Relaxed structures: HfTa5Mo4

Films of HfTa5Mo4 with (110) faces were cut to different thicknesses. Each has the bulk's composition, and bare surfaces. The in-plane lattice was held at the bulk's, and all atoms relaxed.

HfTa5Mo4 (P4/mmm), relaxed in PBEsol:
{"group": "P4/mmm", "cell": {"a": 3.213, "c": 16.405}, "sites": [["Hf", "1a", 0, 0, 0], ["Mo", "2g", 0, 0, 0.2076], ["Mo", "2g", 0, 0, 0.4034], ["Ta", "1d", 0.5, 0.5, 0.5], ["Ta", "2h", 0.5, 0.5, 0.1163], ["Ta", "2h", 0.5, 0.5, 0.3065]]}

HfTa5Mo4 (P4/mmm), relaxed in r2SCAN+rVV10:
{"group": "P4/mmm", "cell": {"a": 3.228, "c": 16.467}, "sites": [["Hf", "1a", 0, 0, 0], ["Mo", "2g", 0, 0, 0.2077], ["Mo", "2g", 0, 0, 0.4034], ["Ta", "1d", 0.5, 0.5, 0.5], ["Ta", "2h", 0.5, 0.5, 0.1172], ["Ta", "2h", 0.5, 0.5, 0.3067]]}

The (110) surface of HfTa5Mo4 (P4/mmm), 4.5 Å film, relaxed in r2SCAN:
20
Lattice="16.5216 0 0 0 4.5783 0 0 0 15.2713" pbc="T T F"
Ta 2.005 0 6.618
Ta 5.109 0 6.597
Ta 8.261 0 6.591
Ta 11.412 0 6.597
Ta 14.517 0 6.618
Hf 0 2.289 6.595
Mo 3.475 2.289 6.569
Mo 6.677 2.289 6.565
Mo 9.845 2.289 6.565
Mo 13.047 2.289 6.569
Hf 0 0 8.676
Mo 3.475 0 8.702
Mo 6.677 0 8.706
Mo 9.845 0 8.706
Mo 13.047 0 8.702
Ta 2.005 2.289 8.653
Ta 5.109 2.289 8.674
Ta 8.261 2.289 8.68
Ta 11.412 2.289 8.674
Ta 14.517 2.289 8.653

The (110) surface of HfTa5Mo4 (P4/mmm), 4.5 Å film, relaxed in PBEsol:
20
Lattice="16.4047 0 0 0 4.5433 0 0 0 15.2713" pbc="T T F"
Ta 1.968 0 6.611
Ta 5.066 0 6.597
Ta 8.202 0 6.591
Ta 11.339 0 6.597
Ta 14.437 0 6.611
Hf 0 2.272 6.593
Mo 3.438 2.272 6.583
Mo 6.625 2.272 6.579
Mo 9.78 2.272 6.579
Mo 12.966 2.272 6.583
Hf 0 0 8.679
Mo 3.438 0 8.688
Mo 6.625 0 8.692
Mo 9.78 0 8.692
Mo 12.966 0 8.688
Ta 1.968 2.272 8.66
Ta 5.066 2.272 8.674
Ta 8.202 2.272 8.681
Ta 11.339 2.272 8.674
Ta 14.437 2.272 8.66

The (110) surface of HfTa5Mo4 (P4/mmm), 4.5 Å film, relaxed in r2SCAN+rVV10:
20
Lattice="16.4661 0 0 0 4.5657 0 0 0 15.2713" pbc="T T F"
Ta 1.99 0 6.613
Ta 5.088 0 6.594
Ta 8.233 0 6.59
Ta 11.378 0 6.594
Ta 14.476 0 6.613
Hf 0 2.283 6.591
Mo 3.458 2.283 6.568
Mo 6.652 2.283 6.562
Mo 9.814 2.283 6.562
Mo 13.008 2.283 6.568
Hf 0 0 8.68
Mo 3.458 0 8.703
Mo 6.652 0 8.71
Mo 9.814 0 8.71
Mo 13.008 0 8.703
Ta 1.99 2.283 8.659
Ta 5.088 2.283 8.677
Ta 8.233 2.283 8.682
Ta 11.378 2.283 8.677
Ta 14.476 2.283 8.659

The (110) surface of HfTa5Mo4 (P4/mmm), 6.8 Å film, relaxed in r2SCAN:
30
Lattice="16.5216 0 0 0 4.5783 0 0 0 17.5425" pbc="T T F"
Hf 0 2.289 6.486
Mo 3.443 2.289 6.542
Mo 6.668 2.289 6.517
Mo 9.853 2.289 6.517
Mo 13.079 2.289 6.542
Ta 2.006 0 6.562
Ta 5.098 0 6.576
Ta 8.261 0 6.569
Ta 11.424 0 6.576
Ta 14.516 0 6.562
Hf 0 0 8.771
Mo 3.42 0 8.771
Mo 6.66 0 8.771
Mo 9.862 0 8.771
Mo 13.101 0 8.771
Ta 1.857 2.289 8.771
Ta 5.071 2.289 8.771
Ta 8.261 2.289 8.771
Ta 11.451 2.289 8.771
Ta 14.664 2.289 8.771
Ta 2.006 0 10.981
Ta 5.098 0 10.966
Ta 8.261 0 10.974
Ta 11.424 0 10.966
Ta 14.516 0 10.981
Mo 3.443 2.289 11
Mo 6.668 2.289 11.026
Mo 9.853 2.289 11.026
Mo 13.079 2.289 11
Hf 0 2.289 11.057

The (110) surface of HfTa5Mo4 (P4/mmm), 6.8 Å film, relaxed in PBEsol:
30
Lattice="16.4047 0 0 0 4.5433 0 0 0 17.5425" pbc="T T F"
Hf 0 2.272 6.489
Mo 6.61 2.272 6.542
Mo 9.795 2.272 6.542
Ta 1.974 0 6.56
Ta 5.052 0 6.581
Ta 8.202 0 6.578
Ta 11.353 0 6.581
Ta 14.431 0 6.56
Mo 3.404 2.272 6.563
Mo 13.001 2.272 6.563
Hf 0 0 8.771
Mo 3.382 0 8.771
Mo 6.608 0 8.771
Mo 9.797 0 8.771
Mo 13.022 0 8.771
Ta 1.828 2.272 8.771
Ta 5.029 2.272 8.771
Ta 8.202 2.272 8.771
Ta 11.376 2.272 8.771
Ta 14.577 2.272 8.771
Ta 1.974 0 10.982
Ta 5.052 0 10.961
Ta 8.202 0 10.964
Ta 11.353 0 10.961
Ta 14.431 0 10.982
Mo 3.404 2.272 10.98
Mo 6.61 2.272 11
Mo 9.795 2.272 11
Mo 13.001 2.272 10.98
Hf 0 2.272 11.054

The (110) surface of HfTa5Mo4 (P4/mmm), 6.8 Å film, relaxed in r2SCAN+rVV10:
30
Lattice="16.4661 0 0 0 4.5657 0 0 0 17.5425" pbc="T T F"
Hf 0 2.283 6.481
Mo 3.426 2.283 6.543
Mo 6.643 2.283 6.518
Mo 9.823 2.283 6.518
Mo 13.04 2.283 6.543
Ta 1.991 0 6.56
Ta 5.077 0 6.577
Ta 8.233 0 6.57
Ta 11.389 0 6.577
Ta 14.476 0 6.56
Hf 0 0 8.771
Mo 3.404 0 8.771
Mo 6.636 0 8.771
Mo 9.83 0 8.771
Mo 13.062 0 8.771
Ta 1.845 2.283 8.771
Ta 5.051 2.283 8.771
Ta 8.233 2.283 8.771
Ta 11.415 2.283 8.771
Ta 14.621 2.283 8.771
Ta 1.991 0 10.983
Ta 5.077 0 10.966
Ta 8.233 0 10.973
Ta 11.389 0 10.966
Ta 14.476 0 10.983
Mo 3.426 2.283 11
Mo 6.643 2.283 11.025
Mo 9.823 2.283 11.025
Mo 13.04 2.283 11
Hf 0 2.283 11.061

The (110) surface of HfTa5Mo4 (P4/mmm), 9.1 Å film, relaxed in r2SCAN:
40
Lattice="16.5216 0 0 0 4.5783 0 0 0 19.8138" pbc="T T F"
Hf 0 2.289 6.502
Mo 3.476 2.289 6.537
Mo 6.68 2.289 6.521
Mo 9.841 2.289 6.521
Mo 13.045 2.289 6.537
Ta 2.028 0 6.596
Ta 5.097 0 6.606
Ta 8.261 0 6.6
Ta 11.425 0 6.606
Ta 14.493 0 6.596
Hf 0 0 8.705
Ta 1.881 2.289 8.72
Ta 14.64 2.289 8.72
Mo 3.432 0 8.77
Mo 6.663 0 8.768
Mo 9.858 0 8.768
Mo 13.089 0 8.77
Ta 5.067 2.289 8.754
Ta 8.261 2.289 8.757
Ta 11.454 2.289 8.754
Mo 3.432 2.289 11.043
Mo 6.663 2.289 11.045
Mo 9.858 2.289 11.045
Mo 13.089 2.289 11.043
Ta 1.881 0 11.093
Ta 5.067 0 11.06
Ta 8.261 0 11.057
Ta 11.454 0 11.06
Ta 14.64 0 11.093
Hf 0 2.289 11.108
Ta 2.028 2.289 13.218
Ta 5.097 2.289 13.208
Ta 8.261 2.289 13.213
Ta 11.425 2.289 13.208
Ta 14.493 2.289 13.218
Hf 0 0 13.312
Mo 3.476 0 13.277
Mo 6.68 0 13.293
Mo 9.841 0 13.293
Mo 13.045 0 13.277

The (110) surface of HfTa5Mo4 (P4/mmm), 9.1 Å film, relaxed in PBEsol:
40
Lattice="16.4047 0 0 0 4.5433 0 0 0 19.8138" pbc="T T F"
Hf 0 2.272 6.522
Ta 1.998 0 6.604
Ta 5.056 0 6.616
Ta 8.202 0 6.613
Ta 11.349 0 6.616
Ta 14.407 0 6.604
Mo 3.442 2.272 6.567
Mo 6.629 2.272 6.552
Mo 9.776 2.272 6.552
Mo 12.962 2.272 6.567
Hf 0 0 8.71
Ta 1.853 2.272 8.735
Ta 14.552 2.272 8.735
Mo 3.4 0 8.777
Mo 6.613 0 8.775
Mo 9.792 0 8.775
Mo 13.005 0 8.777
Ta 5.026 2.272 8.762
Ta 8.202 2.272 8.763
Ta 11.379 2.272 8.762
Mo 3.4 2.272 11.037
Mo 6.613 2.272 11.039
Mo 9.792 2.272 11.039
Mo 13.005 2.272 11.037
Ta 1.853 0 11.079
Ta 5.026 0 11.052
Ta 8.202 0 11.051
Ta 11.379 0 11.052
Ta 14.552 0 11.079
Hf 0 2.272 11.104
Mo 3.442 0 13.247
Mo 12.962 0 13.247
Ta 1.998 2.272 13.21
Ta 5.056 2.272 13.197
Ta 8.202 2.272 13.201
Ta 11.349 2.272 13.197
Ta 14.407 2.272 13.21
Hf 0 0 13.292
Mo 6.629 0 13.262
Mo 9.776 0 13.262

The (110) surface of HfTa5Mo4 (P4/mmm), 9.1 Å film, relaxed in r2SCAN+rVV10:
40
Lattice="16.4661 0 0 0 4.5657 0 0 0 19.8138" pbc="T T F"
Hf 0 2.283 6.503
Mo 3.46 2.283 6.54
Mo 6.656 2.283 6.523
Mo 9.81 2.283 6.523
Mo 13.006 2.283 6.54
Ta 2.014 0 6.597
Ta 5.078 0 6.608
Ta 8.233 0 6.603
Ta 11.389 0 6.608
Ta 14.452 0 6.597
Hf 0 0 8.708
Ta 1.87 2.283 8.726
Ta 14.596 2.283 8.726
Mo 3.418 0 8.773
Mo 6.64 0 8.771
Mo 9.826 0 8.771
Mo 13.048 0 8.773
Ta 5.048 2.283 8.757
Ta 8.233 2.283 8.759
Ta 11.418 2.283 8.757
Mo 3.418 2.283 11.041
Mo 6.64 2.283 11.043
Mo 9.826 2.283 11.043
Mo 13.048 2.283 11.041
Ta 1.87 0 11.088
Ta 5.048 0 11.056
Ta 8.233 0 11.054
Ta 11.418 0 11.056
Ta 14.596 0 11.088
Hf 0 2.283 11.106
Ta 2.014 2.283 13.217
Ta 5.078 2.283 13.206
Ta 8.233 2.283 13.211
Ta 11.389 2.283 13.206
Ta 14.452 2.283 13.217
Hf 0 0 13.31
Mo 3.46 0 13.274
Mo 6.656 0 13.291
Mo 9.81 0 13.291
Mo 13.006 0 13.274
